Relaxed structures: Li2GaMnSe4

In Li2GaMnSe4, the spins of the Mn atoms were started parallel, alternating in sign from one plane of Mn to the next, or absent. Indices refer to the conventional cell of the ordered crystal (P2/m). On the hexagonal axes of the simpler crystal in which Ga and Mn aren't told apart, (001) is of the type {0001} and (010) is of the type {11-20}. The atoms, the lattice and the sizes of the moments relaxed in each state.

Li2GaMnSe4 (P2/m), spins ferromagnetic, relaxed in PBEsol (GPAW):
{"group": "P2/m", "cell": {"a": 6.395, "b": 3.67, "c": 6.634, "beta": 108.45}, "sites": [["Ga", "1g", 0.5, 0, 0.5], ["Li", "1a", 0, 0, 0], ["Li", "1e", 0.5, 0.5, 0], ["Mn", "1f", 0, 0.5, 0.5], ["Se", "2m", 0.2388, 0, 0.7275], ["Se", "2n", 0.2477, 0.5, 0.2721]]}

Li2GaMnSe4 (P2/m), spins alternating (001) planes, relaxed in PBEsol (GPAW):
{"group": "P2/m", "cell": {"a": 6.378, "b": 3.67, "c": 6.657, "beta": 108.3}, "sites": [["Ga", "1g", 0.5, 0, 0.5], ["Li", "1a", 0, 0, 0], ["Li", "1e", 0.5, 0.5, 0], ["Mn", "1f", 0, 0.5, 0.5], ["Se", "2m", 0.2385, 0, 0.7261], ["Se", "2n", 0.2483, 0.5, 0.2724]]}

Li2GaMnSe4 (P2/m), spins alternating (010) planes, relaxed in PBEsol (GPAW):
{"group": "P2/m", "cell": {"a": 6.394, "b": 3.666, "c": 6.647, "beta": 108.77}, "sites": [["Ga", "1g", 0.5, 0, 0.5], ["Li", "1a", 0, 0, 0], ["Li", "1e", 0.5, 0.5, 0], ["Mn", "1f", 0, 0.5, 0.5], ["Se", "2m", 0.2352, 0, 0.727], ["Se", "2n", 0.2467, 0.5, 0.2726]]}

Li2GaMnSe4 (P2/m), spins alternating (100) planes, relaxed in PBEsol (GPAW):
{"group": "P2/m", "cell": {"a": 6.405, "b": 3.673, "c": 6.611, "beta": 108.21}, "sites": [["Ga", "1g", 0.5, 0, 0.5], ["Li", "1a", 0, 0, 0], ["Li", "1e", 0.5, 0.5, 0], ["Mn", "1f", 0, 0.5, 0.5], ["Se", "2m", 0.2374, 0, 0.7305], ["Se", "2n", 0.2476, 0.5, 0.2727]]}

Li2GaMnSe4 (P2/m), no spin, relaxed in PBEsol (GPAW):
{"group": "P2/m", "cell": {"a": 6.386, "b": 3.62, "c": 6.512, "beta": 108.37}, "sites": [["Ga", "1g", 0.5, 0, 0.5], ["Li", "1a", 0, 0, 0], ["Li", "1e", 0.5, 0.5, 0], ["Mn", "1f", 0, 0.5, 0.5], ["Se", "2m", 0.2265, 0, 0.714], ["Se", "2n", 0.2356, 0.5, 0.2732]]}
